Relaxed structures: In2Al2NAs3

In In2Al2NAs3, every In atom was replaced by Ga or Sb. Each began in the structure of In2Al2NAs3, and the atoms and the lattice relaxed within its symmetry.

In2Al2NAs3 (P-4m2), relaxed in LAK (VASP):
{"group": "P-4m2", "cell": {"a": 4.016, "c": 11.344}, "sites": [["Al", "2g", 0, 0.5, 0.3723], ["As", "1d", 0, 0, 0.5], ["As", "2f", 0.5, 0.5, 0.248], ["In", "2g", 0, 0.5, 0.9009], ["N", "1a", 0, 0, 0]]}

In2Al2NAs3 (P-4m2), relaxed in TM (VASP):
{"group": "P-4m2", "cell": {"a": 3.965, "c": 11.101}, "sites": [["Al", "2g", 0, 0.5, 0.3711], ["As", "1d", 0, 0, 0.5], ["As", "2f", 0.5, 0.5, 0.2455], ["In", "2g", 0, 0.5, 0.904], ["N", "1a", 0, 0, 0]]}

In2Al2NAs3 (P-4m2), relaxed in LDA (SIESTA):
{"group": "P-4m2", "cell": {"a": 3.944, "c": 11.11}, "sites": [["Al", "2g", 0, 0.5, 0.3706], ["As", "1d", 0, 0, 0.5], ["As", "2f", 0.5, 0.5, 0.2447], ["In", "2g", 0, 0.5, 0.9038], ["N", "1a", 0, 0, 0]]}

Ga2Al2NAs3 (P-4m2), relaxed in r2SCAN (VASP):
{"group": "P-4m2", "cell": {"a": 3.816, "c": 10.704}, "sites": [["Al", "2g", 0, 0.5, 0.3613], ["As", "1d", 0, 0, 0.5], ["As", "2f", 0.5, 0.5, 0.2243], ["Ga", "2g", 0, 0.5, 0.9128], ["N", "1a", 0, 0, 0]]}

Ga2Al2NAs3 (P-4m2), relaxed in PBEsol (VASP):
{"group": "P-4m2", "cell": {"a": 3.812, "c": 10.713}, "sites": [["Al", "2g", 0, 0.5, 0.3607], ["As", "1d", 0, 0, 0.5], ["As", "2f", 0.5, 0.5, 0.2231], ["Ga", "2g", 0, 0.5, 0.9141], ["N", "1a", 0, 0, 0]]}

Ga2Al2NAs3 (P-4m2), relaxed in TM (VASP):
{"group": "P-4m2", "cell": {"a": 3.815, "c": 10.642}, "sites": [["Al", "2g", 0, 0.5, 0.361], ["As", "1d", 0, 0, 0.5], ["As", "2f", 0.5, 0.5, 0.2236], ["Ga", "2g", 0, 0.5, 0.9137], ["N", "1a", 0, 0, 0]]}

Ga2Al2NAs3 (P-4m2), relaxed in r2SCAN50 (VASP):
{"group": "P-4m2", "cell": {"a": 3.765, "c": 10.627}, "sites": [["Al", "2g", 0, 0.5, 0.361], ["As", "1d", 0, 0, 0.5], ["As", "2f", 0.5, 0.5, 0.2235], ["Ga", "2g", 0, 0.5, 0.9138], ["N", "1a", 0, 0, 0]]}

Ga2Al2NAs3 (P-4m2), relaxed in LDA (SIESTA):
{"group": "P-4m2", "cell": {"a": 3.788, "c": 10.679}, "sites": [["Al", "2g", 0, 0.5, 0.3611], ["As", "1d", 0, 0, 0.5], ["As", "2f", 0.5, 0.5, 0.2239], ["Ga", "2g", 0, 0.5, 0.9135], ["N", "1a", 0, 0, 0]]}

Sb2Al2NAs3 (P-4m2), unstable to distortion according to a learned potential, relaxed in PBEsol (VASP):
{"group": "P-4m2", "cell": {"a": 4.138, "c": 10.968}, "sites": [["Al", "2g", 0, 0.5, 0.376], ["As", "1d", 0, 0, 0.5], ["As", "2f", 0.5, 0.5, 0.2505], ["N", "1a", 0, 0, 0], ["Sb", "2g", 0, 0.5, 0.92]]}

Sb2Al2NAs3 (P-4m2), unstable to distortion according to a learned potential, relaxed in LAK (VASP):
{"group": "P-4m2", "cell": {"a": 4.162, "c": 11.441}, "sites": [["Al", "2g", 0, 0.5, 0.3787], ["As", "1d", 0, 0, 0.5], ["As", "2f", 0.5, 0.5, 0.2574], ["N", "1a", 0, 0, 0], ["Sb", "2g", 0, 0.5, 0.9131]]}

Sb2Al2NAs3 (P-4m2), unstable to distortion according to a learned potential, relaxed in TM (VASP):
{"group": "P-4m2", "cell": {"a": 4.175, "c": 10.568}, "sites": [["Al", "2g", 0, 0.5, 0.3747], ["As", "1d", 0, 0, 0.5], ["As", "2f", 0.5, 0.5, 0.2476], ["N", "1a", 0, 0, 0], ["Sb", "2g", 0, 0.5, 0.9236]]}

Sb2Al2NAs3 (P-4m2), unstable to distortion according to a learned potential, relaxed in LDA (SIESTA):
{"group": "P-4m2", "cell": {"a": 4.136, "c": 10.943}, "sites": [["Al", "2g", 0, 0.5, 0.3771], ["As", "1d", 0, 0, 0.5], ["As", "2f", 0.5, 0.5, 0.2536], ["N", "1a", 0, 0, 0], ["Sb", "2g", 0, 0.5, 0.9177]]}

Ga2Al2NAs3 (P-4m2), held on the lattice of In2Al2NAs3, relaxed in r2SCAN (VASP):
{"group": "P-4m2", "cell": {"a": 3.976, "c": 11.152}, "sites": [["Al", "2g", 0, 0.5, 0.3622], ["As", "1d", 0, 0, 0.5], ["As", "2f", 0.5, 0.5, 0.2262], ["Ga", "2g", 0, 0.5, 0.9098], ["N", "1a", 0, 0, 0]]}

Ga2Al2NAs3 (P-4m2), held on the lattice of In2Al2NAs3, relaxed in PBEsol (VASP):
{"group": "P-4m2", "cell": {"a": 3.971, "c": 11.15}, "sites": [["Al", "2g", 0, 0.5, 0.3617], ["As", "1d", 0, 0, 0.5], ["As", "2f", 0.5, 0.5, 0.2251], ["Ga", "2g", 0, 0.5, 0.9111], ["N", "1a", 0, 0, 0]]}

Ga2Al2NAs3 (P-4m2), held on the lattice of In2Al2NAs3, relaxed in TM (VASP):
{"group": "P-4m2", "cell": {"a": 3.966, "c": 11.097}, "sites": [["Al", "2g", 0, 0.5, 0.3618], ["As", "1d", 0, 0, 0.5], ["As", "2f", 0.5, 0.5, 0.2254], ["Ga", "2g", 0, 0.5, 0.9109], ["N", "1a", 0, 0, 0]]}

Ga2Al2NAs3 (P-4m2), held on the lattice of In2Al2NAs3, relaxed in LDA (SIESTA):
{"group": "P-4m2", "cell": {"a": 3.945, "c": 11.106}, "sites": [["Al", "2g", 0, 0.5, 0.3617], ["As", "1d", 0, 0, 0.5], ["As", "2f", 0.5, 0.5, 0.2254], ["Ga", "2g", 0, 0.5, 0.9109], ["N", "1a", 0, 0, 0]]}
